InGa3Bi4S4 (P1)

InGa3Bi4S4 was modelled from InBiS (C2/m) by replacing 75% of the In by Ga in an ordered pattern.

r2SCAN+D3(BJ): meta-GGA DFT (our DFT code), gave the structure
HSE06+D3(BJ): hybrid DFT (our DFT code), relaxed for itself

Computing times, on virtual CPUs of a shared AMD EPYC server
Method | k-points | One run
r2SCAN+D3(BJ) (our DFT code) | 6×5×5 | 3.6 min on 2 CPUs
HSE06+D3(BJ) (our DFT code) | 3×2×2 | 2.2 min on 1 CPU
One run is the wall time to compute the 12-atom cell from scratch, at fixed geometry with those k-points, plus any analysis of its bands, orbitals and charges, which differs between methods. Semilocal runs correct the energies, forces and stresses of HSE06+D3(BJ) (our DFT code) for a coarse k-mesh, and a single run's time leaves them out.

Spin-orbit coupling is left out of the properties listed below, though the crystal holds Bi. The formation energy's elemental references include the S8 molecule. HSE06+D3(BJ) (our DFT code): In tests on layered crystals, this functional made a layer's own lattice about 1% too small, and put the layers about 3% too close. The HSE06+D3(BJ) k-mesh is coarse, which can put its gap about 0.05 eV off.

data_InGa3Bi4S4
_symmetry_space_group_name_H-M 'P1'
_symmetry_Int_Tables_number 1
_cell_length_a 6.377
_cell_length_b 7.869
_cell_length_c 7.943
_cell_angle_alpha 104.36
_cell_angle_beta 107.79
_cell_angle_gamma 107.93
loop_
_atom_site_label
_atom_site_fract_x
_atom_site_fract_y
_atom_site_fract_z
S1 0.3546 0.8789 0.1125
S2 0.3531 0.3543 0.1113
S3 0.6666 0.1424 0.9037
S4 0.6674 0.6423 0.9018
Ga1 0.7381 0.9567 0.1001
Ga2 0.7368 0.4621 0.1004
Ga3 0.2766 0.0449 0.9045
In1 0.235 0.5324 0.8915
Bi1 0.1322 0.1426 0.4338
Bi2 0.134 0.6402 0.433
Bi3 0.8746 0.8612 0.5732
Bi4 0.8308 0.3419 0.5343

At 0 K, r2SCAN+D3(BJ) finds no imaginary vibration at the zone centre.

Property | Method and value
Band gap (eV) | r2SCAN+D3(BJ) gives 0.54, HSE06+D3(BJ) gives 0.72
Formation energy (eV/atom) | r2SCAN+D3(BJ) gives −0.461, HSE06+D3(BJ) gives −0.451
Volume per atom (Å³) | r2SCAN+D3(BJ) gives 27.86, HSE06+D3(BJ) gives 25.84
Harmonic-mean electron mass (m_e) | r2SCAN+D3(BJ) gives 0.344, HSE06+D3(BJ) gives 0.316

In r2SCAN+D3(BJ) the gap is nearly direct in this ordered cell; the valence edge is mainly Bi p. rVV10 in our DFT code disagrees on the band gap, giving 0.08 eV. BEEF-vdW in the program VASP disagrees on the volume per atom, giving 31.21 Å³.